Relaxed structures: FeCoPdNi

A uniaxial stress strained FeCoPdNi along [010]. Positive strain is tensile. Indices refer to the conventional cell of the ordered crystal (Pmmm). On the tetragonal axes of the simpler crystal in which Fe and Co aren't told apart, [010] is of the type <100>. The atoms and the rest of the lattice relaxed, so that the only stress is the imposed one.

FeCoPdNi (Pmmm), -3% uniaxial strain along [010], spin-polarized, relaxed in PBEsol (Quantum ESPRESSO):
{"group": "Pmmm", "cell": {"a": 3.479, "b": 3.628, "c": 3.72}, "sites": [["Co", "1f", 0.5, 0.5, 0], ["Fe", "1a", 0, 0, 0], ["Ni", "1g", 0, 0.5, 0.5], ["Pd", "1d", 0.5, 0, 0.5]]}

FeCoPdNi (Pmmm), -1.5% uniaxial strain along [010], spin-polarized, relaxed in PBEsol (Quantum ESPRESSO):
{"group": "Pmmm", "cell": {"a": 3.533, "b": 3.598, "c": 3.704}, "sites": [["Co", "1f", 0.5, 0.5, 0], ["Fe", "1a", 0, 0, 0], ["Ni", "1g", 0, 0.5, 0.5], ["Pd", "1d", 0.5, 0, 0.5]]}

FeCoPdNi (Pmmm), +1.5% uniaxial strain along [010], spin-polarized, relaxed in PBEsol (Quantum ESPRESSO):
{"group": "Pmmm", "cell": {"a": 3.538, "b": 3.641, "c": 3.68}, "sites": [["Co", "1f", 0.5, 0.5, 0], ["Fe", "1a", 0, 0, 0], ["Ni", "1d", 0.5, 0, 0.5], ["Pd", "1g", 0, 0.5, 0.5]]}

FeCoPdNi (Pmmm), +3% uniaxial strain along [010], spin-polarized, relaxed in PBEsol (Quantum ESPRESSO):
{"group": "Pmmm", "cell": {"a": 3.508, "b": 3.672, "c": 3.694}, "sites": [["Co", "1d", 0.5, 0, 0.5], ["Fe", "1a", 0, 0, 0], ["Ni", "1f", 0.5, 0.5, 0], ["Pd", "1g", 0, 0.5, 0.5]]}

FeCoPdNi (Pmmm), +3% uniaxial strain along [010], other dimensions held, spin-polarized, relaxed in PBEsol (Quantum ESPRESSO):
{"group": "Pmmm", "cell": {"a": 3.568, "b": 3.691, "c": 3.694}, "sites": [["Co", "1d", 0.5, 0, 0.5], ["Fe", "1a", 0, 0, 0], ["Ni", "1f", 0.5, 0.5, 0], ["Pd", "1g", 0, 0.5, 0.5]]}
